TiSn3S8 (P3m1)

The starting structure is that of SnS2 (P6_3mc), with 1/4 of the Sn replaced by Ti in one ordered arrangement.

r2SCAN+D3(BJ): meta-GGA DFT (VASP), gave the structure
HSE06+D3(BJ): hybrid DFT (VASP), at the r2SCAN+D3(BJ) geometry

Computing times, on virtual CPUs of a shared Intel Xeon server
Method | k-points | One run
r2SCAN+D3(BJ) (VASP) | 8×8×1 | not given
r2SCAN+D3(BJ) (GPAW) | 8×8×1 | 13 min on 8 CPUs
MVS (VASP) | 8×8×1 | not given
PBE0-1/3 (VASP) | 4×4×1 | not given
HSE06+D3(BJ) (VASP) | 4×4×1 | not given
PBEsol+DMFT (w2dynamics) | 10×10×2 | not given
One run is the wall time to compute the 12-atom cell from scratch, at fixed geometry with those k-points, plus any analysis of its bands, orbitals and charges, which differs between methods. DMFT's k-points and times are for primitive cells, which can have fewer atoms, and one run covers its bands and all the iterations of its loop.

The formation energy's elemental references include the S8 molecule.

data_TiSn3S8
_symmetry_space_group_name_H-M 'P3m1'
_symmetry_Int_Tables_number 156
_cell_length_a 3.603
_cell_length_b 3.603
_cell_length_c 23.65
_cell_angle_alpha 90
_cell_angle_beta 90
_cell_angle_gamma 120
loop_
_atom_site_label
_atom_site_fract_x
_atom_site_fract_y
_atom_site_fract_z
S1 0.6667 0.3333 0.3697
S2 0.3333 0.6667 0.1288
S3 0 0 0.0036
S4 0 0 0.2579
S5 0.6667 0.3333 0.8747
S6 0.3333 0.6667 0.6204
S7 0 0 0.4952
S8 0 0 0.7495
Ti1 0.3333 0.6667 0.3139
Sn1 0.6667 0.3333 0.0663
Sn2 0.3333 0.6667 0.8121
Sn3 0.6667 0.3333 0.5578

At 0 K, the machine-learned potential SevenNet-l3i5+D3(BJ) finds no imaginary vibration in a supercell of 48 atoms.

Band gap (eV): r2SCAN+D3(BJ) gives 0.82, HSE06+D3(BJ) gives 1.39
Formation energy (eV/atom): r2SCAN+D3(BJ) gives −0.808
Volume per atom (Å³): r2SCAN+D3(BJ) gives 22.16
Harmonic-mean hole mass (m_e): r2SCAN+D3(BJ) gives 1.43

In r2SCAN+D3(BJ) the gap is indirect; the valence edge is mainly S p; the conduction edge is mainly Ti d. PBE0-1/3 typically makes a semiconductor's gap 1.1 eV too wide. The hybrid PBE0-1/3 in the program VASP disagrees on the band gap, giving 2.71 eV. mBJ in the program VASP has no result, as it failed a test of convergence. Dynamical mean-field theory (PBEsol+DMFT in w2dynamics; U = 3.7 eV and J = 0.57 eV on Ti d; a static U of 3 eV on S p) describes the paramagnet at 600 K. Such results depend on U and J, and a gap is typically 0.6 eV off. The paramagnet is an insulator, whose states are 2% Ti d just below the gap and 83% just above. It has a gap of about 0.8 eV and no large unscreened d moment.